Relaxed structures: Cu6SbAsSe8

Biaxial strain was applied to Cu6SbAsSe8 in the (001) plane. Positive strain is tensile. Indices refer to the conventional cell of the ordered crystal (Amm2). On the tetragonal axes of the simpler crystal in which As and Sb aren't told apart, (001) is of the type {001}. The atoms and the rest of the lattice relaxed, so that the only stress is the imposed one.

Cu6SbAsSe8 (Amm2), relaxed in PBEsol (VASP):
{"group": "Amm2", "cell": {"a": 7.886, "b": 7.903, "c": 11.107}, "sites": [["As", "2a", 0, 0, 0.9999], ["Cu", "2a", 0, 0, 0.5017], ["Cu", "2b", 0.5, 0, 0.9982], ["Cu", "8f", 0.246, 0.2474, 0.7501], ["Sb", "2b", 0.5, 0, 0.5006], ["Se", "4c", 0.2309, 0, 0.3646], ["Se", "4c", 0.2573, 0, 0.8698], ["Se", "4d", 0, 0.2407, 0.6286], ["Se", "4e", 0.5, 0.2316, 0.1365]]}

Cu6SbAsSe8 (Amm2), relaxed in optB88-vdW (CP2K):
{"group": "Amm2", "cell": {"a": 8.107, "b": 8.117, "c": 11.413}, "sites": [["As", "2a", 0, 0, 0.9995], ["Cu", "2a", 0, 0, 0.502], ["Cu", "2b", 0.5, 0, 0.9983], ["Cu", "8f", 0.2453, 0.2476, 0.75], ["Sb", "2b", 0.5, 0, 0.5006], ["Se", "4c", 0.2311, 0, 0.3652], ["Se", "4c", 0.2569, 0, 0.8702], ["Se", "4d", 0, 0.2414, 0.6281], ["Se", "4e", 0.5, 0.2324, 0.1363]]}

Cu6SbAsSe8 (Amm2), -0.75% biaxial strain in the (001) plane, relaxed in r2SCAN (VASP):
{"group": "Amm2", "cell": {"a": 7.871, "b": 7.883, "c": 11.302}, "sites": [["As", "2a", 0, 0, 0.9998], ["Cu", "2a", 0, 0, 0.5017], ["Cu", "2b", 0.5, 0, 0.9983], ["Cu", "8f", 0.2454, 0.2471, 0.7501], ["Sb", "2b", 0.5, 0, 0.5004], ["Se", "4c", 0.2339, 0, 0.3662], ["Se", "4c", 0.2545, 0, 0.8714], ["Se", "4d", 0, 0.2437, 0.627], ["Se", "4e", 0.5, 0.235, 0.1351]]}

Cu6SbAsSe8 (Amm2), -0.75% biaxial strain in the (001) plane, relaxed in PBEsol (VASP):
{"group": "Amm2", "cell": {"a": 7.827, "b": 7.844, "c": 11.221}, "sites": [["As", "2a", 0, 0, 0.9999], ["Cu", "2a", 0, 0, 0.5015], ["Cu", "2b", 0.5, 0, 0.9984], ["Cu", "8f", 0.2459, 0.2472, 0.7501], ["Sb", "2b", 0.5, 0, 0.5006], ["Se", "4c", 0.2307, 0, 0.3647], ["Se", "4c", 0.2576, 0, 0.8701], ["Se", "4d", 0, 0.2404, 0.6284], ["Se", "4e", 0.5, 0.2314, 0.1364]]}

Cu6SbAsSe8 (Amm2), -0.75% biaxial strain in the (001) plane, relaxed in optB88-vdW (CP2K):
{"group": "Amm2", "cell": {"a": 8.047, "b": 8.056, "c": 11.531}, "sites": [["As", "2a", 0, 0, 0.9995], ["Cu", "2a", 0, 0, 0.5018], ["Cu", "2b", 0.5, 0, 0.9986], ["Cu", "8f", 0.2452, 0.2474, 0.75], ["Sb", "2b", 0.5, 0, 0.5005], ["Se", "4c", 0.2308, 0, 0.3652], ["Se", "4c", 0.2572, 0, 0.8706], ["Se", "4d", 0, 0.2411, 0.6278], ["Se", "4e", 0.5, 0.2323, 0.1362]]}

Cu6SbAsSe8 (Amm2), +0.75% biaxial strain in the (001) plane, relaxed in r2SCAN (VASP):
{"group": "Amm2", "cell": {"a": 7.99, "b": 8.003, "c": 11.087}, "sites": [["As", "2a", 0, 0, 0.9997], ["Cu", "2a", 0, 0, 0.5017], ["Cu", "2b", 0.5, 0, 0.9982], ["Cu", "8f", 0.2453, 0.2473, 0.7501], ["Sb", "2b", 0.5, 0, 0.5007], ["Se", "4c", 0.2345, 0, 0.366], ["Se", "4c", 0.2538, 0, 0.8708], ["Se", "4d", 0, 0.2443, 0.6274], ["Se", "4e", 0.5, 0.2354, 0.1356]]}

Cu6SbAsSe8 (Amm2), +0.75% biaxial strain in the (001) plane, relaxed in PBEsol (VASP):
{"group": "Amm2", "cell": {"a": 7.945, "b": 7.962, "c": 10.991}, "sites": [["As", "2a", 0, 0, 0], ["Cu", "2a", 0, 0, 0.5017], ["Cu", "2b", 0.5, 0, 0.9982], ["Cu", "8f", 0.2461, 0.2474, 0.7501], ["Sb", "2b", 0.5, 0, 0.5006], ["Se", "4c", 0.2311, 0, 0.3644], ["Se", "4c", 0.257, 0, 0.8696], ["Se", "4d", 0, 0.2409, 0.6289], ["Se", "4e", 0.5, 0.2319, 0.1367]]}

Cu6SbAsSe8 (Amm2), +0.75% biaxial strain in the (001) plane, relaxed in optB88-vdW (CP2K):
{"group": "Amm2", "cell": {"a": 8.168, "b": 8.178, "c": 11.293}, "sites": [["As", "2a", 0, 0, 0.9996], ["Cu", "2a", 0, 0, 0.5018], ["Cu", "2b", 0.5, 0, 0.9983], ["Cu", "8f", 0.2452, 0.2476, 0.75], ["Sb", "2b", 0.5, 0, 0.5007], ["Se", "4c", 0.2313, 0, 0.3649], ["Se", "4c", 0.2565, 0, 0.8701], ["Se", "4d", 0, 0.2415, 0.6282], ["Se", "4e", 0.5, 0.2326, 0.1367]]}

Cu6SbAsSe8 (Amm2), +1.5% biaxial strain in the (001) plane, relaxed in r2SCAN (VASP):
{"group": "Amm2", "cell": {"a": 8.05, "b": 8.062, "c": 10.977}, "sites": [["As", "2a", 0, 0, 0.9997], ["Cu", "2a", 0, 0, 0.5015], ["Cu", "2b", 0.5, 0, 0.9984], ["Cu", "8f", 0.2452, 0.2472, 0.7501], ["Sb", "2b", 0.5, 0, 0.5006], ["Se", "4c", 0.2348, 0, 0.3657], ["Se", "4c", 0.2536, 0, 0.8706], ["Se", "4d", 0, 0.2444, 0.6276], ["Se", "4e", 0.5, 0.2358, 0.1358]]}

Cu6SbAsSe8 (Amm2), +1.5% biaxial strain in the (001) plane, relaxed in PBEsol (VASP):
{"group": "Amm2", "cell": {"a": 8.004, "b": 8.021, "c": 10.876}, "sites": [["As", "2a", 0, 0, 0], ["Cu", "2a", 0, 0, 0.5017], ["Cu", "2b", 0.5, 0, 0.9982], ["Cu", "8f", 0.2462, 0.2475, 0.7501], ["Sb", "2b", 0.5, 0, 0.5006], ["Se", "4c", 0.2313, 0, 0.3642], ["Se", "4c", 0.2568, 0, 0.8694], ["Se", "4d", 0, 0.241, 0.6291], ["Se", "4e", 0.5, 0.2321, 0.137]]}

Cu6SbAsSe8 (Amm2), +1.5% biaxial strain in the (001) plane, relaxed in optB88-vdW (CP2K):
{"group": "Amm2", "cell": {"a": 8.229, "b": 8.239, "c": 11.174}, "sites": [["As", "2a", 0, 0, 0.9996], ["Cu", "2a", 0, 0, 0.5018], ["Cu", "2b", 0.5, 0, 0.9982], ["Cu", "8f", 0.2452, 0.2477, 0.75], ["Sb", "2b", 0.5, 0, 0.5008], ["Se", "4c", 0.2316, 0, 0.3647], ["Se", "4c", 0.2562, 0, 0.8699], ["Se", "4d", 0, 0.2416, 0.6284], ["Se", "4e", 0.5, 0.2329, 0.1369]]}

Cu6SbAsSe8 (Amm2), +1.5% biaxial strain in the (001) plane, other dimensions held, relaxed in r2SCAN (VASP):
{"group": "Amm2", "cell": {"a": 8.05, "b": 8.062, "c": 11.196}, "sites": [["As", "2a", 0, 0, 0.9996], ["Cu", "2a", 0, 0, 0.5018], ["Cu", "2b", 0.5, 0, 0.9982], ["Cu", "8f", 0.2452, 0.2475, 0.75], ["Sb", "2b", 0.5, 0, 0.5008], ["Se", "4c", 0.235, 0, 0.3664], ["Se", "4c", 0.2536, 0, 0.8708], ["Se", "4d", 0, 0.2444, 0.6274], ["Se", "4e", 0.5, 0.2358, 0.1353]]}

Cu6SbAsSe8 (Amm2), +1.5% biaxial strain in the (001) plane, other dimensions held, relaxed in PBEsol (VASP):
{"group": "Amm2", "cell": {"a": 8.004, "b": 8.021, "c": 11.106}, "sites": [["As", "2a", 0, 0, 0.9999], ["Cu", "2a", 0, 0, 0.5016], ["Cu", "2b", 0.5, 0, 0.9984], ["Cu", "8f", 0.2461, 0.2476, 0.7501], ["Sb", "2b", 0.5, 0, 0.5006], ["Se", "4c", 0.2314, 0, 0.3646], ["Se", "4c", 0.2569, 0, 0.8696], ["Se", "4d", 0, 0.2409, 0.6289], ["Se", "4e", 0.5, 0.2323, 0.1365]]}

Cu6SbAsSe8 (Amm2), +1.5% biaxial strain in the (001) plane, other dimensions held, relaxed in optB88-vdW (CP2K):
{"group": "Amm2", "cell": {"a": 8.229, "b": 8.239, "c": 11.412}, "sites": [["As", "2a", 0, 0, 0.9995], ["Cu", "2a", 0, 0, 0.5017], ["Cu", "2b", 0.5, 0, 0.9985], ["Cu", "8f", 0.2449, 0.2477, 0.75], ["Sb", "2b", 0.5, 0, 0.5007], ["Se", "4c", 0.2316, 0, 0.3651], ["Se", "4c", 0.2563, 0, 0.8702], ["Se", "4d", 0, 0.2414, 0.6281], ["Se", "4e", 0.5, 0.2331, 0.1364]]}
